Relaxed structures: SnGeSi4N8

One point defect at a time was put into SnGeSi4N8: N vacancy (site 1 of 8); N vacancy (site 7 of 8); Si vacancy (site 4 of 4). The perfect cell has 28 atoms. Its lattice was held, and the atoms relaxed.

A neutral N vacancy (site 1 of 8) in SnGeSi4N8 (Pm), 28-atom cell, spin-polarized, relaxed in PBE (VASP):
27
Lattice="0 -6.0738 0 3.993 0 6.9477 -7.8853 3.0369 0" pbc="T T T"
N -2.487 -4.668 0.049
N -2.487 -1.406 0.049
Sn -2.322 -3.037 1.11
Si -5.783 0 1.395
Sn -2.967 0 1.467
Si -5.558 -3.037 1.553
N -6.426 -1.529 1.999
N -6.426 1.529 1.999
N -3.986 -3.037 2.331
N -0.81 -3.037 2.449
N -0.932 0 2.416
Si -0.121 -4.595 2.88
Si -0.121 -1.479 2.88
Ge -3.708 -3.037 4.175
Ge -3.628 0 4.236
N 0.055 -4.556 4.631
N 0.055 -1.518 4.631
N -2.798 -1.566 4.807
N 2.43 0 4.756
N -2.798 1.566 4.807
N 2.485 -3.037 4.899
Si 1.663 -4.583 5.304
Si 1.663 -1.49 5.304
Si -1.315 -1.55 5.72
Si -1.315 1.55 5.72
N -1.471 0 6.623
N -1.317 -3.037 6.736

A neutral N vacancy (site 7 of 8) in SnGeSi4N8 (Pm), 28-atom cell, spin-polarized, relaxed in PBE (VASP):
27
Lattice="0 -6.0738 0 3.993 0 6.9477 -7.8853 3.0369 0" pbc="T T T"
N -2.321 -1.518 0
Sn -2.446 -3.196 1.071
Sn -2.446 0.159 1.071
Si -5.645 -3.035 1.619
Si -5.645 -0.002 1.619
N -6.491 -1.518 2.064
N -6.484 1.518 2.057
N -4.063 -3.01 2.337
N -4.063 -0.027 2.337
N -0.925 -3.038 2.496
N -0.925 0.001 2.496
Si -0.164 -4.555 2.914
Si -0.16 -1.518 2.904
Ge -3.69 -3.03 4.14
Ge -3.69 -0.007 4.14
N -0.022 -4.555 4.69
N 0.009 -1.518 4.669
N 2.431 -3.05 4.792
N -2.822 -1.518 4.79
N 2.431 0.014 4.792
N -2.839 1.518 4.779
Si 1.628 -4.555 5.176
Si 1.643 -1.518 5.25
Si -1.363 -1.518 5.781
Si -1.405 1.518 5.792
N -1.389 -3.04 6.772
N -1.389 0.003 6.772

A neutral Si vacancy (site 4 of 4) in SnGeSi4N8 (Pm), 28-atom cell, spin-polarized, relaxed in PBE (VASP):
27
Lattice="0 -6.0738 0 3.993 0 6.9477 -7.8853 3.0369 0" pbc="T T T"
Sn -2.378 -3.107 1.093
Sn -2.378 0.07 1.093
Si -5.615 -3.027 1.66
Si -5.615 -0.01 1.66
N -6.45 -1.518 2.071
N -6.452 1.518 2.117
N -4.003 -3.025 2.325
N -4.003 -0.012 2.325
N -0.868 -3.05 2.526
N -0.868 0.013 2.526
Si -0.063 -4.555 2.988
Si -0.142 -1.518 2.959
Ge -3.766 -3.041 4.187
Ge -3.766 0.004 4.187
N 2.315 -2.932 4.519
N 2.315 -0.105 4.519
N -0.078 -1.518 4.728
N -0.097 -4.555 4.751
N -2.91 -1.518 4.829
N -2.876 1.518 4.831
Si 1.597 -1.518 5.213
Si -1.46 -1.518 5.826
Si -1.455 1.518 5.854
N 1.916 -4.555 6.65
N -1.438 -3.035 6.813
N -1.438 -0.002 6.813
N 1.818 -1.518 6.891
